Relaxed structures: In4AlP3Sb2

One point defect at a time was put into In4AlP3Sb2: P vacancy (site 2 of 3); Al-on-In antisite (site 2 of 4). The perfect cell has 30 atoms. Its lattice was held, and the atoms relaxed.

A neutral P vacancy (site 2 of 3) in In4AlP3Sb2 (Cm), 30-atom cell, relaxed in PBEsol:
29
Lattice="-6.4255 -3.7098 0 -6.4255 3.7098 0 2.1418 -1.2366 -17.5097" pbc="T T T"
P -2.136 1.233 -16.759
P -4.282 -2.466 -16.734
P -6.431 1.231 -16.734
In -4.278 -2.492 -14.178
In -6.406 1.241 -14.178
In -2.151 1.242 -14.197
Sb -8.571 -0.016 -12.88
Sb -4.271 0.011 -12.88
Sb 0.014 -0.008 -12.879
In -8.792 -0.132 -9.936
In 0.22 -0.127 -9.936
In -4.282 0.26 -9.936
P -6.424 -1.232 -9.522
P -2.145 -1.24 -9.522
Al -4.295 2.48 -7.771
Al -6.434 -1.229 -7.176
Al -2.153 -1.233 -7.176
Sb -4.295 -2.585 -6.342
Sb -6.334 1.303 -6.342
Sb -2.253 1.301 -6.347
In -4.281 -2.517 -3.486
In -6.386 1.256 -3.486
In -2.173 1.255 -3.488
P -8.539 0.011 -2.649
P -4.279 -0.03 -2.649
P -0.017 0.01 -2.64
In -8.56 0.004 -0.073
In -4.283 -0.008 -0.073
In -0.007 0.004 -0.061

A neutral Al-on-In antisite (site 2 of 4) in In4AlP3Sb2 (Cm), 30-atom cell, relaxed in PBEsol:
30
Lattice="-6.4255 -3.7098 0 -6.4255 3.7098 0 2.1418 -1.2366 -17.5097" pbc="T T T"
P -8.556 -2.463 -16.793
P -4.287 -2.488 -16.793
P -6.444 1.247 -16.785
In -8.558 -2.47 -14.256
In -4.282 -2.483 -14.256
In -6.433 1.241 -14.244
Sb -6.424 -3.706 -13.066
Sb -8.57 -0.004 -13.066
Sb -4.279 -0.003 -13.089
In -4.278 -0.003 -10.262
In -6.425 -3.704 -10.245
In -8.572 -0.003 -10.245
P -6.423 -1.225 -9.458
P -2.134 -1.241 -9.458
P -4.292 2.465 -9.458
Al -2.118 -1.25 -7.088
Al -6.426 -1.202 -7.088
Al -4.313 2.456 -7.088
Sb -8.568 -2.471 -6.21
Sb -4.286 -2.473 -6.21
Sb -6.429 1.239 -6.051
In -4.28 -2.475 -3.395
In -2.138 1.235 -3.395
Al -6.422 1.235 -3.342
P 0.004 -0.121 -2.644
P -8.461 0.057 -2.644
P -4.382 0.057 -2.645
In -8.552 0.014 -0.08
In -4.304 0.012 -0.081
In -6.43 3.689 -0.08
